Relaxed structures: Ba5Sr4Ca4

In Ba5Sr4Ca4, one Sr atom in 8 was replaced by Mg, Y or La. All runs used one cell of 26 atoms, in which the atoms and the lattice relaxed.

Ba5Sr4Ca4 (P-1), relaxed in r2SCAN (our DFT code):
{"group": "P-1", "cell": {"a": 4.983, "b": 12.28, "c": 12.28, "alpha": 87.61, "beta": 78.3, "gamma": 78.31}, "sites": [["Ba", "1a", 0, 0, 0], ["Ba", "2i", 0.2961, 0.2507, 0.1572], ["Ba", "2i", 0.4529, 0.8429, 0.2507], ["Ca", "2i", 0.0716, 0.3272, 0.5297], ["Ca", "2i", 0.3989, 0.5297, 0.6727], ["Sr", "2i", 0.1496, 0.6056, 0.0949], ["Sr", "2i", 0.2447, 0.9051, 0.6057]]}

Ba5Sr4Ca4 (P-1), relaxed in PBEsol (our DFT code):
{"group": "P-1", "cell": {"a": 4.759, "b": 11.984, "c": 11.993, "alpha": 87.73, "beta": 78.58, "gamma": 78.61}, "sites": [["Ba", "1a", 0, 0, 0], ["Ba", "2i", 0.2979, 0.2477, 0.1567], ["Ba", "2i", 0.4544, 0.8434, 0.2477], ["Ca", "2i", 0.0718, 0.325, 0.5313], ["Ca", "2i", 0.397, 0.5313, 0.6749], ["Sr", "2i", 0.1504, 0.6065, 0.0928], ["Sr", "2i", 0.2431, 0.9073, 0.6065]]}

Ba5Sr4Ca4 (P-1), relaxed in BEEF-vdW (VASP):
{"group": "P-1", "cell": {"a": 4.893, "b": 12.237, "c": 12.245, "alpha": 87.7, "beta": 78.51, "gamma": 78.53}, "sites": [["Ba", "1a", 0, 0, 0], ["Ba", "2i", 0.2974, 0.2486, 0.1573], ["Ba", "2i", 0.4541, 0.8427, 0.2487], ["Ca", "2i", 0.0721, 0.3253, 0.5304], ["Ca", "2i", 0.3972, 0.5305, 0.6748], ["Sr", "2i", 0.1504, 0.6065, 0.0927], ["Sr", "2i", 0.2432, 0.9072, 0.6064]]}

Ba5Sr4Ca4 (P-1), relaxed in HSE06 (our DFT code):
{"group": "P-1", "cell": {"a": 5.101, "b": 12.28, "c": 12.281, "alpha": 87.51, "beta": 78.07, "gamma": 78.08}, "sites": [["Ba", "1a", 0, 0, 0], ["Ba", "2i", 0.295, 0.1581, 0.2524], ["Ba", "2i", 0.4532, 0.2522, 0.8421], ["Ca", "2i", 0.0722, 0.5288, 0.3267], ["Ca", "2i", 0.399, 0.6729, 0.5288], ["Sr", "2i", 0.15, 0.0945, 0.6055], ["Sr", "2i", 0.2443, 0.6056, 0.9055]]}

Ba5Sr4Ca4 (P-1), relaxed in optB88-vdW (CP2K):
{"group": "P-1", "cell": {"a": 4.696, "b": 12.378, "c": 12.391, "alpha": 87.96, "beta": 79.08, "gamma": 79.07}, "sites": [["Ba", "1a", 0, 0, 0], ["Ba", "2i", 0.2934, 0.158, 0.2551], ["Ba", "2i", 0.4521, 0.2548, 0.8419], ["Ca", "2i", 0.0722, 0.5273, 0.3281], ["Ca", "2i", 0.4007, 0.6715, 0.5272], ["Sr", "2i", 0.1497, 0.0964, 0.6048], ["Sr", "2i", 0.2454, 0.6051, 0.9038]]}

Mg substituting for Sr in Ba5Sr4Ca4 (P-1), 1 in 8, relaxed in r2SCAN (our DFT code):
26
Lattice="-0.0025 -0.0054 9.7697 -8.4321 -8.4673 -2.4352 8.4538 -8.4873 -2.4398" pbc="T T T"
Ba 0.988 -13.628 -2.597
Sr 4.315 -11.148 -2.588
Ba 8.308 -8.592 -2.469
Ca -1.594 -9.783 -2.412
Ba -4.944 -9.063 -0.187
Ca -1.388 -6.706 -0.2
Sr -2.402 -12.809 0.008
Ba 4.953 -7.789 0.048
Sr 2.556 -4.124 -0.006
Ca 1.283 -10.31 0.061
Ca -1.767 -9.62 2.421
Ca 1.533 -7.192 2.425
Sr -4.29 -5.912 2.438
Ba -0.79 -3.475 2.438
Ba 0.985 -13.617 2.612
Sr 4.36 -11.203 2.605
Ca 1.156 -10.151 4.833
Ba 4.935 -7.663 4.84
Sr -2.488 -12.807 4.895
Sr 2.573 -4.021 4.894
Ba 0.027 -0.042 4.91
Ba -4.917 -9.041 5.091
Ca -1.383 -6.702 5.091
Ca 1.706 -7.269 7.346
Mg -4.225 -5.853 7.344
Ba -0.807 -3.488 7.34

Mg substituting for Sr in Ba5Sr4Ca4 (P-1), 1 in 8, relaxed in PBEsol (our DFT code):
26
Lattice="-0.0024 -0.0044 9.4415 -8.1834 -8.2238 -2.3542 8.2399 -8.2785 -2.3586" pbc="T T T"
Ba 0.967 -13.276 -2.507
Sr 4.26 -10.866 -2.481
Ba 8.106 -8.376 -2.373
Ca -1.588 -9.504 -2.339
Ba -4.812 -8.788 -0.175
Ca -1.331 -6.501 -0.163
Sr -2.315 -12.495 -0.001
Ca 1.262 -10.052 0.038
Ba 4.85 -7.598 0.046
Sr 2.509 -3.987 0.005
Ca -1.72 -9.381 2.348
Ca 1.556 -7.009 2.358
Sr -4.205 -5.74 2.358
Ba -0.745 -3.371 2.366
Ba 0.954 -13.276 2.516
Sr 4.274 -10.906 2.496
Sr -2.4 -12.495 4.738
Ca 1.162 -9.924 4.69
Ba 4.849 -7.496 4.68
Sr 2.537 -3.891 4.717
Ba 0.027 -0.034 4.732
Ba -4.809 -8.781 4.907
Ca -1.336 -6.505 4.892
Ca 1.69 -7.058 7.087
Mg -4.115 -5.687 7.093
Ba -0.738 -3.364 7.081

Mg substituting for Sr in Ba5Sr4Ca4 (P-1), 1 in 8, relaxed in BEEF-vdW (VASP):
26
Lattice="-0.0025 -0.0047 9.6362 -8.4015 -8.4301 -2.4024 8.4302 -8.4571 -2.4071" pbc="T T T"
Ba 0.98 -13.578 -2.559
Sr 4.337 -11.111 -2.541
Ca -1.626 -9.743 -2.383
Ba 8.286 -8.558 -2.424
Ba -4.942 -9.003 -0.179
Ca -1.387 -6.663 -0.181
Sr -2.386 -12.784 0.006
Ca 1.284 -10.285 0.05
Ba 4.943 -7.763 0.048
Sr 2.569 -4.079 0.003
Ca -1.777 -9.595 2.392
Ca 1.561 -7.16 2.401
Sr -4.304 -5.88 2.406
Ba -0.777 -3.461 2.412
Ba 0.973 -13.58 2.571
Sr 4.361 -11.16 2.557
Sr -2.473 -12.785 4.829
Ca 1.171 -10.141 4.777
Ba 4.938 -7.657 4.775
Sr 2.593 -3.982 4.816
Ba 0.025 -0.033 4.831
Ba -4.932 -8.996 5.011
Ca -1.39 -6.668 5.005
Ca 1.709 -7.222 7.238
Mg -4.224 -5.822 7.24
Ba -0.766 -3.453 7.229

Mg substituting for Sr in Ba5Sr4Ca4 (P-1), 1 in 8, relaxed in HSE06 (our DFT code):
26
Lattice="-0.0003 0 9.8966 -8.5482 -8.5416 -2.4735 8.4717 -8.4648 -2.4743" pbc="T T T"
Ba 0.929 -13.639 -2.656
Sr 4.283 -11.143 -2.625
Ba 8.316 -8.576 -2.505
Ca -1.636 -9.847 -2.449
Ba -5.01 -9.12 -0.209
Ca -1.452 -6.752 -0.2
Sr -2.487 -12.861 0.006
Sr 2.557 -4.112 -0.001
Ca 1.251 -10.335 0.071
Ba 4.921 -7.774 0.057
Ca -1.837 -9.667 2.447
Ca 1.496 -7.185 2.449
Ba -8.506 -8.576 2.501
Sr -4.364 -5.947 2.465
Ba -0.839 -3.517 2.472
Sr 4.335 -11.211 2.634
Ba 0.928 -13.634 2.656
Sr -2.589 -12.864 4.947
Ca 1.125 -10.156 4.876
Ba 4.903 -7.652 4.889
Sr 2.58 -3.999 4.946
Ca -1.448 -6.744 5.145
Ba -4.982 -9.097 5.165
Ca 1.676 -7.261 7.44
Mg -4.309 -5.88 7.435
Ba -0.839 -3.535 7.43

Y substituting for Sr in Ba5Sr4Ca4 (P-1), 1 in 8, relaxed in r2SCAN (our DFT code):
26
Lattice="-0.001 -0.0029 9.6983 -8.6943 -8.5898 -2.4208 8.4226 -8.3173 -2.423" pbc="T T T"
Sr 4.229 -11.086 -2.561
Ba 0.725 -13.518 -2.523
Ca -1.888 -9.628 -2.412
Ba 8.407 -8.329 -2.415
Ba -5.184 -9.194 -0.104
Ca -1.503 -6.669 -0.134
Sr -2.631 -12.811 -0.024
Ca 1.117 -10.207 0.006
Ba 4.848 -7.707 0.032
Sr 2.53 -4.089 0.037
Ca -1.893 -9.626 2.418
Ba -8.668 -8.585 2.421
Sr -4.481 -5.991 2.415
Ba -0.873 -3.472 2.436
Ba 0.711 -13.523 2.532
Ca 1.433 -7.191 2.462
Sr 4.22 -11.108 2.567
Ca 1.062 -10.183 4.85
Ba 4.899 -7.586 4.817
Sr 2.578 -3.983 4.814
Sr -2.744 -12.818 4.883
Ba -5.188 -9.193 4.962
Ca -1.543 -6.671 4.991
Ca 1.567 -7.194 7.239
Y -4.472 -6.016 7.289
Ba -0.805 -3.449 7.261

Y substituting for Sr in Ba5Sr4Ca4 (P-1), 1 in 8, relaxed in PBEsol (our DFT code):
26
Lattice="-0.0027 -0.0045 9.3433 -8.4654 -8.3602 -2.3291 8.21 -8.1034 -2.3343" pbc="T T T"
Sr 4.146 -10.796 -2.452
Ba 0.704 -13.195 -2.429
Ca -1.86 -9.388 -2.332
Ba 8.185 -8.122 -2.324
Ba -5.066 -8.925 -0.1
Ca -1.464 -6.474 -0.121
Sr -2.563 -12.507 -0.022
Ca 1.087 -9.969 0.004
Ba 4.748 -7.519 0.03
Sr 2.478 -3.952 0.026
Ca -1.869 -9.386 2.341
Ba -8.445 -8.356 2.333
Sr -4.386 -5.82 2.335
Ba 0.679 -13.197 2.44
Ca 1.437 -6.996 2.375
Ba -0.823 -3.366 2.351
Sr 4.133 -10.811 2.461
Ba 4.8 -7.412 4.646
Sr 2.525 -3.853 4.647
Sr -2.665 -12.517 4.708
Ca 1.048 -9.954 4.677
Ba -5.077 -8.927 4.784
Ca -1.498 -6.475 4.803
Ca 1.55 -7 6.975
Y -4.379 -5.829 7.017
Ba -0.776 -3.337 6.993

Y substituting for Sr in Ba5Sr4Ca4 (P-1), 1 in 8, relaxed in BEEF-vdW (VASP):
26
Lattice="-0.0022 -0.0048 9.5518 -8.6753 -8.5606 -2.3814 8.3951 -8.2792 -2.3858" pbc="T T T"
Ba 0.713 -13.475 -2.481
Sr 4.22 -11.048 -2.51
Ca -1.899 -9.618 -2.378
Ba 8.377 -8.286 -2.377
Ba -5.181 -9.141 -0.104
Ca -1.519 -6.626 -0.144
Sr -2.638 -12.794 -0.015
Ca 1.109 -10.185 0.013
Ba 4.841 -7.687 0.034
Sr 2.534 -4.043 0.031
Ca -1.913 -9.594 2.389
Ba -8.648 -8.554 2.385
Ca 1.44 -7.146 2.422
Sr -4.484 -5.966 2.382
Ba -0.859 -3.452 2.398
Ba 0.697 -13.485 2.495
Sr 4.216 -11.071 2.518
Ba 4.885 -7.58 4.743
Sr 2.573 -3.944 4.748
Sr -2.742 -12.803 4.805
Ca 1.066 -10.165 4.774
Ba -5.187 -9.14 4.894
Ca -1.552 -6.628 4.931
Ca 1.573 -7.158 7.136
Y -4.491 -5.971 7.179
Ba -0.803 -3.417 7.155

Y substituting for Sr in Ba5Sr4Ca4 (P-1), 1 in 8, relaxed in HSE06 (our DFT code):
26
Lattice="0.0039 0.0042 9.6845 -8.9588 -8.767 -2.4281 8.4657 -8.2757 -2.4212" pbc="T T T"
Sr 4.149 -11.145 -2.56
Ba 0.619 -13.562 -2.541
Ca -2.023 -9.771 -2.419
Ba 8.442 -8.281 -2.405
Ba -5.342 -9.304 -0.121
Ca -1.657 -6.763 -0.144
Sr -2.841 -12.976 -0.037
Ca 1.037 -10.25 0.001
Ba 4.781 -7.724 0.037
Sr 2.533 -4.054 0.049
Ca -2.025 -9.753 2.41
Ba -8.926 -8.742 2.4
Ca 1.337 -7.191 2.446
Sr -4.615 -6.083 2.41
Ba -0.968 -3.547 2.436
Ba 0.601 -13.576 2.534
Sr 4.136 -11.166 2.554
Ca 0.995 -10.207 4.835
Ba 4.833 -7.602 4.799
Sr 2.584 -3.951 4.791
Sr -2.964 -12.985 4.869
Ba -5.356 -9.308 4.952
Ca -1.692 -6.765 4.981
Ca 1.486 -7.18 7.232
Ba -0.88 -3.514 7.242
Y -4.606 -6.103 7.266

La substituting for Sr in Ba5Sr4Ca4 (P-1), 1 in 8, relaxed in r2SCAN (our DFT code):
26
Lattice="0.0018 -0.0039 9.6774 -8.8172 -8.6492 -2.4173 8.4445 -8.2778 -2.4144" pbc="T T T"
Ba 0.601 -13.497 -2.479
Sr 4.206 -11.052 -2.525
Ca -1.955 -9.654 -2.411
Ba 8.428 -8.276 -2.404
Ba -5.295 -9.264 -0.08
Ca -1.509 -6.694 -0.102
Sr -2.766 -12.846 -0.014
Ca 1.077 -10.189 0.012
Ba 4.849 -7.67 0.029
Sr 2.527 -4.084 0.029
Ca -1.952 -9.648 2.418
Ba -8.799 -8.637 2.413
Sr -4.541 -6.025 2.409
Ba -0.879 -3.486 2.433
Ba 0.597 -13.508 2.491
Sr 4.207 -11.067 2.533
Ca 1.439 -7.193 2.461
Ca 1.042 -10.201 4.835
Ba 4.9 -7.578 4.813
Sr 2.566 -3.99 4.814
Sr -2.847 -12.851 4.862
Ba -5.295 -9.261 4.928
Ca -1.551 -6.699 4.949
Ca 1.544 -7.199 7.222
Ba -0.829 -3.466 7.246
La -4.589 -6.065 7.272

La substituting for Sr in Ba5Sr4Ca4 (P-1), 1 in 8, relaxed in PBEsol (our DFT code):
26
Lattice="-0.0027 -0.003 9.3311 -8.5431 -8.4061 -2.3275 8.2278 -8.0897 -2.3326" pbc="T T T"
Ba 0.619 -13.183 -2.393
Sr 4.12 -10.775 -2.421
Ca -1.913 -9.413 -2.33
Ba 8.22 -8.086 -2.324
Ba -5.143 -9.001 -0.069
Ca -1.447 -6.507 -0.093
Ba -0.306 -16.483 -0.002
Sr -2.66 -12.547 -0.011
Ca 1.054 -9.956 0.004
Ba 4.767 -7.495 0.019
Sr 2.474 -3.956 0.015
Ca -1.906 -9.416 2.337
Sr -4.413 -5.855 2.328
Ba -0.827 -3.37 2.344
Ba 0.61 -13.187 2.401
Sr 4.119 -10.783 2.424
Ca 1.462 -7.004 2.367
Ba 4.807 -7.419 4.647
Sr -2.732 -12.549 4.687
Ca 1.031 -9.964 4.667
Ba -5.145 -8.996 4.746
Sr 2.505 -3.875 4.652
Ca -1.48 -6.508 4.765
Ca 1.547 -7.011 6.968
La -4.454 -5.879 7.009
Ba -0.812 -3.354 6.989

La substituting for Sr in Ba5Sr4Ca4 (P-1), 1 in 8, relaxed in BEEF-vdW (VASP):
26
Lattice="-0.0014 -0.0035 9.5545 -8.7503 -8.6024 -2.3841 8.417 -8.2687 -2.3868" pbc="T T T"
Sr 4.204 -11.006 -2.471
Ba 0.624 -13.475 -2.447
Ca -1.956 -9.627 -2.383
Ba 8.405 -8.268 -2.38
Ba -5.267 -9.215 -0.069
Ca -1.478 -6.665 -0.084
Sr -2.735 -12.824 -0.01
Ca 1.072 -10.18 0.009
Ba 4.873 -7.653 0.021
Sr 2.526 -4.049 0.018
Ca -1.953 -9.632 2.392
Ba -8.739 -8.594 2.387
Ca 1.491 -7.168 2.417
Sr -4.513 -5.988 2.384
Ba -0.859 -3.453 2.398
Ba 0.618 -13.482 2.458
Sr 4.204 -11.017 2.477
Sr -2.805 -12.828 4.798
Ca 1.052 -10.185 4.777
Ba 4.909 -7.58 4.757
Sr 2.556 -3.974 4.762
Ba -5.267 -9.212 4.856
Ca -1.506 -6.669 4.867
Ca 1.574 -7.175 7.142
La -4.537 -6.005 7.177
Ba -0.842 -3.445 7.157

La substituting for Sr in Ba5Sr4Ca4 (P-1), 1 in 8, relaxed in HSE06 (our DFT code):
26
Lattice="0.0071 -0.0004 9.6381 -9.1027 -8.8442 -2.4155 8.5031 -8.2482 -2.4029" pbc="T T T"
Ba -0.611 -17.078 -4.803
Ba 0.492 -13.558 -2.473
Sr 4.128 -11.131 -2.522
Ca -2.114 -9.805 -2.405
Ba -5.477 -9.401 -0.084
Ca -1.653 -6.802 -0.095
Ba -0.584 -17.074 -0.012
Sr -2.997 -13.042 -0.026
Ca 1.004 -10.232 0.007
Ba 4.794 -7.706 0.03
Sr 2.529 -4.058 0.039
Ca -2.094 -9.801 2.402
Ca 1.357 -7.198 2.446
Sr -4.675 -6.127 2.398
Ba -0.982 -3.563 2.424
Ba 0.48 -13.58 2.483
Sr 4.125 -11.141 2.523
Sr -3.078 -13.047 4.844
Ca 0.964 -10.236 4.815
Ba 4.85 -7.605 4.791
Sr 2.574 -3.965 4.785
Ba -5.48 -9.405 4.899
Ca -1.692 -6.812 4.914
Ca 1.468 -7.194 7.194
La -4.716 -6.184 7.235
Ba -0.917 -3.553 7.209
